Relaxed structures: LaYTa2O8

Biaxial strain was applied to LaYTa2O8 in the (010) plane. Positive strain is tensile. Indices refer to the conventional cell of the ordered crystal (P2). The atoms and the rest of the lattice relaxed, so that the only stress is the imposed one.

LaYTa2O8 (P2), -2% biaxial strain in the (010) plane, relaxed in PBEsol (VASP):
{"group": "P2", "cell": {"a": 5.094, "b": 5.672, "c": 5.271, "beta": 96.95}, "sites": [["La", "1b", 0, 0.7695, 0.5], ["O", "2e", 0.252, 0.0981, 0.3477], ["O", "2e", 0.2529, 0.9122, 0.8679], ["O", "2e", 0.2674, 0.4324, 0.7512], ["O", "2e", 0.2746, 0.5572, 0.2454], ["Ta", "1c", 0.5, 0.6845, 0], ["Ta", "1d", 0.5, 0.3137, 0.5], ["Y", "1a", 0, 0.2325, 0]]}

LaYTa2O8 (P2), -1% biaxial strain in the (010) plane, relaxed in PBEsol (VASP):
{"group": "P2", "cell": {"a": 5.146, "b": 5.612, "c": 5.325, "beta": 96.95}, "sites": [["La", "1b", 0, 0.7683, 0.5], ["O", "2e", 0.2525, 0.097, 0.3476], ["O", "2e", 0.2529, 0.9133, 0.8675], ["O", "2e", 0.2689, 0.4323, 0.7497], ["O", "2e", 0.2757, 0.5577, 0.2438], ["Ta", "1c", 0.5, 0.6855, 0], ["Ta", "1d", 0.5, 0.313, 0.5], ["Y", "1a", 0, 0.2328, 0]]}

LaYTa2O8 (P2), +1% biaxial strain in the (010) plane, relaxed in PBEsol (VASP):
{"group": "P2", "cell": {"a": 5.25, "b": 5.499, "c": 5.433, "beta": 96.95}, "sites": [["La", "1b", 0, 0.7661, 0.5], ["O", "2e", 0.2528, 0.9156, 0.8681], ["O", "2e", 0.2536, 0.0946, 0.3491], ["O", "2e", 0.2719, 0.4331, 0.7463], ["O", "2e", 0.2773, 0.5578, 0.2401], ["Ta", "1c", 0.5, 0.6871, 0], ["Ta", "1d", 0.5, 0.3118, 0.5], ["Y", "1a", 0, 0.233, 0]]}

LaYTa2O8 (P2), +2% biaxial strain in the (010) plane, relaxed in PBEsol (VASP):
{"group": "P2", "cell": {"a": 5.302, "b": 5.444, "c": 5.486, "beta": 96.95}, "sites": [["La", "1b", 0, 0.765, 0.5], ["O", "2e", 0.2529, 0.917, 0.869], ["O", "2e", 0.2542, 0.093, 0.3506], ["O", "2e", 0.2735, 0.4343, 0.744], ["O", "2e", 0.2776, 0.557, 0.2374], ["Ta", "1c", 0.5, 0.6878, 0], ["Ta", "1d", 0.5, 0.3113, 0.5], ["Y", "1a", 0, 0.2331, 0]]}

LaYTa2O8 (P2), +2% biaxial strain in the (010) plane, other dimensions held, relaxed in PBEsol (VASP):
{"group": "P2", "cell": {"a": 5.302, "b": 5.555, "c": 5.486, "beta": 96.95}, "sites": [["La", "1b", 0, 0.7668, 0.5], ["O", "2e", 0.2518, 0.9098, 0.8709], ["O", "2e", 0.2524, 0.1003, 0.3521], ["O", "2e", 0.2737, 0.4307, 0.7495], ["O", "2e", 0.282, 0.5616, 0.245], ["Ta", "1c", 0.5, 0.6844, 0], ["Ta", "1d", 0.5, 0.3149, 0.5], ["Y", "1a", 0, 0.2292, 0]]}
